Relaxed structures: AuAg2In

In AuAg2In, one Ag atom in 18 was replaced by Mg, Ni or Pb. All runs used one cell of 36 atoms, in which the atoms and the lattice relaxed.

AuAg2In (I4/mmm), relaxed in HSE06:
{"group": "I4/mmm", "cell": {"a": 4.12, "c": 8.734}, "sites": [["Ag", "4d", 0, 0.5, 0.25], ["Au", "2b", 0, 0, 0.5], ["In", "2a", 0, 0, 0]]}

Mg substituting for Ag in AuAg2In (I4/mmm), 1 in 18, relaxed in r2SCAN:
{"group": "I-4m2", "cell": {"a": 12.287, "c": 8.776}, "sites": [["Ag", "2b", 0, 0, 0.5], ["Ag", "8g", 0.1666, 0.1666, 0], ["Ag", "8g", 0.1668, 0.1668, 0.5], ["Ag", "8i", 0, 0.333, 0.5043], ["Ag", "8i", 0, 0.3334, 0.0003], ["Au", "2d", 0, 0.5, 0.75], ["Au", "8h", 0.1663, 0.3337, 0.25], ["Au", "8i", 0, 0.1617, 0.7578], ["In", "2c", 0, 0.5, 0.25], ["In", "8h", 0.1669, 0.3331, 0.75], ["In", "8i", 0, 0.1705, 0.2575], ["Mg", "2a", 0, 0, 0]]}

Mg substituting for Ag in AuAg2In (I4/mmm), 1 in 18, relaxed in PBEsol:
{"group": "I-4m2", "cell": {"a": 12.204, "c": 8.614}, "sites": [["Ag", "2b", 0, 0, 0.5], ["Ag", "8g", 0.1661, 0.1661, 0], ["Ag", "8g", 0.1672, 0.1672, 0.5], ["Ag", "8i", 0, 0.3327, 0.0001], ["Ag", "8i", 0, 0.334, 0.5035], ["Au", "2d", 0, 0.5, 0.75], ["Au", "8h", 0.1664, 0.3336, 0.25], ["Au", "8i", 0, 0.1623, 0.7554], ["In", "2c", 0, 0.5, 0.25], ["In", "8h", 0.1668, 0.3332, 0.75], ["In", "8i", 0, 0.1706, 0.2583], ["Mg", "2a", 0, 0, 0]]}

Mg substituting for Ag in AuAg2In (I4/mmm), 1 in 18, relaxed in HSE06:
{"group": "I-4m2", "cell": {"a": 12.31, "c": 8.838}, "sites": [["Ag", "2b", 0, 0, 0.5], ["Ag", "8g", 0.1658, 0.1658, 0], ["Ag", "8g", 0.1673, 0.1673, 0.5], ["Ag", "8i", 0, 0.3329, 0.0002], ["Ag", "8i", 0, 0.3337, 0.5039], ["Au", "2d", 0, 0.5, 0.75], ["Au", "8h", 0.1664, 0.3336, 0.25], ["Au", "8i", 0, 0.1618, 0.7567], ["In", "2c", 0, 0.5, 0.25], ["In", "8h", 0.1668, 0.3332, 0.75], ["In", "8i", 0, 0.1707, 0.2585], ["Mg", "2a", 0, 0, 0]]}

Ni substituting for Ag in AuAg2In (I4/mmm), 1 in 18, relaxed in r2SCAN:
{"group": "I-4m2", "cell": {"a": 12.335, "c": 8.575}, "sites": [["Ag", "2b", 0, 0, 0.5], ["Ag", "8g", 0.1652, 0.1652, 0.5], ["Ag", "8g", 0.1663, 0.1663, 0], ["Ag", "8i", 0, 0.3288, 0.4988], ["Ag", "8i", 0, 0.3364, 0.0008], ["Au", "2d", 0, 0.5, 0.75], ["Au", "8h", 0.1667, 0.3333, 0.25], ["Au", "8i", 0, 0.1655, 0.7577], ["In", "2c", 0, 0.5, 0.25], ["In", "8h", 0.1668, 0.3332, 0.75], ["In", "8i", 0, 0.1607, 0.2373], ["Ni", "2a", 0, 0, 0]]}

Ni substituting for Ag in AuAg2In (I4/mmm), 1 in 18, relaxed in PBEsol:
{"group": "I-4m2", "cell": {"a": 12.235, "c": 8.454}, "sites": [["Ag", "2b", 0, 0, 0.5], ["Ag", "8g", 0.1655, 0.1655, 0.5], ["Ag", "8g", 0.1661, 0.1661, 0], ["Ag", "8i", 0, 0.3294, 0.4991], ["Ag", "8i", 0, 0.3358, 0.0006], ["Au", "2d", 0, 0.5, 0.75], ["Au", "8h", 0.1667, 0.3333, 0.25], ["Au", "8i", 0, 0.1652, 0.7569], ["In", "2c", 0, 0.5, 0.25], ["In", "8h", 0.1668, 0.3332, 0.75], ["In", "8i", 0, 0.1617, 0.239], ["Ni", "2a", 0, 0, 0]]}

Ni substituting for Ag in AuAg2In (I4/mmm), 1 in 18, relaxed in HSE06:
{"group": "I-4m2", "cell": {"a": 12.369, "c": 8.624}, "sites": [["Ag", "2b", 0, 0, 0.5], ["Ag", "8g", 0.1652, 0.1652, 0.5], ["Ag", "8g", 0.1664, 0.1664, 0], ["Ag", "8i", 0, 0.3292, 0.498], ["Ag", "8i", 0, 0.336, 0.001], ["Au", "2d", 0, 0.5, 0.75], ["Au", "8h", 0.1668, 0.3332, 0.25], ["Au", "8i", 0, 0.1664, 0.7566], ["In", "2c", 0, 0.5, 0.25], ["In", "8h", 0.1667, 0.3333, 0.75], ["In", "8i", 0, 0.1596, 0.2361], ["Ni", "2a", 0, 0, 0]]}

Pb substituting for Ag in AuAg2In (I4/mmm), 1 in 18, relaxed in r2SCAN:
{"group": "I-4m2", "cell": {"a": 12.355, "c": 8.849}, "sites": [["Ag", "2b", 0, 0, 0.5], ["Ag", "8g", 0.1661, 0.1661, 0.5], ["Ag", "8g", 0.1722, 0.1722, 0], ["Ag", "8i", 0, 0.3311, 0.0004], ["Ag", "8i", 0, 0.338, 0.5027], ["Au", "2d", 0, 0.5, 0.75], ["Au", "8h", 0.1663, 0.3337, 0.25], ["Au", "8i", 0, 0.169, 0.7441], ["In", "2c", 0, 0.5, 0.25], ["In", "8h", 0.1659, 0.3341, 0.75], ["In", "8i", 0, 0.1738, 0.2641], ["Pb", "2a", 0, 0, 0]]}

Pb substituting for Ag in AuAg2In (I4/mmm), 1 in 18, relaxed in PBEsol:
{"group": "I-4m2", "cell": {"a": 12.248, "c": 8.709}, "sites": [["Ag", "2b", 0, 0, 0.5], ["Ag", "8g", 0.1665, 0.1665, 0.5], ["Ag", "8g", 0.1715, 0.1715, 0], ["Ag", "8i", 0, 0.331, 0.0007], ["Ag", "8i", 0, 0.338, 0.5029], ["Au", "2d", 0, 0.5, 0.75], ["Au", "8h", 0.1665, 0.3335, 0.25], ["Au", "8i", 0, 0.1684, 0.7451], ["In", "2c", 0, 0.5, 0.25], ["In", "8h", 0.1661, 0.3339, 0.75], ["In", "8i", 0, 0.1738, 0.2651], ["Pb", "2a", 0, 0, 0]]}

Pb substituting for Ag in AuAg2In (I4/mmm), 1 in 18, relaxed in HSE06:
{"group": "I-4m2", "cell": {"a": 12.394, "c": 8.879}, "sites": [["Ag", "2b", 0, 0, 0.5], ["Ag", "8g", 0.1662, 0.1662, 0.5], ["Ag", "8g", 0.1715, 0.1715, 0], ["Ag", "8i", 0, 0.3318, 0.0004], ["Ag", "8i", 0, 0.3373, 0.5032], ["Au", "2d", 0, 0.5, 0.75], ["Au", "8h", 0.1665, 0.3335, 0.25], ["Au", "8i", 0, 0.1683, 0.7453], ["In", "2c", 0, 0.5, 0.25], ["In", "8h", 0.166, 0.334, 0.75], ["In", "8i", 0, 0.1739, 0.2642], ["Pb", "2a", 0, 0, 0]]}
